Monoclinic In2Au2O3S3 from first principles

The starting structure is that of Au2O3 (Fdd2), with half of the O replaced by S and half of the Au replaced by In in one ordered arrangement.

Quantum ESPRESSO relaxed the cell in PBEsol, with GBRV 1.5 ultrasoft PBEsol pseudopotentials, cutoffs of 50 Ry for the orbitals and 400 Ry for the density, and Gaussian smearing of 0.02 eV. That geometry also served for the hybrid HSE06@PBE (GPAW) and r2SCAN (VASP). A copy was also relaxed with the machine-learned potential SevenNet-0.

Computing times, on virtual CPUs of a shared server
Method | k-points | One run
PBEsol (Quantum ESPRESSO) | 7×7×4 | 6.9 min on 8 CPUs
r2SCAN (VASP) | 7×7×4 | not given
HSE06@PBE (GPAW) | 4×4×2 | not given
SevenNet-0 | n/a | under 1 s on 1 CPU
One run is the wall time to compute the 10-atom cell from scratch, at fixed geometry with those k-points, plus any analysis of its bands, orbitals and charges, which differs between methods.

The formation energy's elemental references include the S8 molecule.

data_In2Au2O3S3
_symmetry_space_group_name_H-M 'C2'
_symmetry_Int_Tables_number 5
_cell_length_a 13.136
_cell_length_b 4.041
_cell_length_c 8.35
_cell_angle_alpha 90
_cell_angle_beta 127.71
_cell_angle_gamma 90
loop_
_atom_site_label
_atom_site_fract_x
_atom_site_fract_y
_atom_site_fract_z
O1 0 0.4745 0
O2 0.1886 0.0442 0.0164
S1 0 0.6048 0.5
S2 0.3529 0.3701 0.4705
In1 0.1984 0.5521 0.092
Au1 0.0646 0.1761 0.2524

In has 4 O at 2.07 to 2.24 and 1 S at 2.61 Å.

Property | Method and value
Band gap (eV) | PBEsol gives 0.37, HSE06@PBE gives 0.97, r2SCAN gives 0.70
Formation energy (eV/atom) | PBEsol gives −0.541, SevenNet-0 gives −0.519
Volume per atom (Å³) | PBEsol gives 17.53, SevenNet-0 gives 19.21
Bulk modulus (GPa) | SevenNet-0 gives 30
Harmonic-mean electron mass (m_e) | r2SCAN gives 0.513
Harmonic-mean hole mass (m_e) | r2SCAN gives 0.84

In PBEsol the gap is indirect; the valence edge is mainly S p and Au d.

At 0 K, SevenNet-0 finds no imaginary vibration in a supercell of 40 atoms.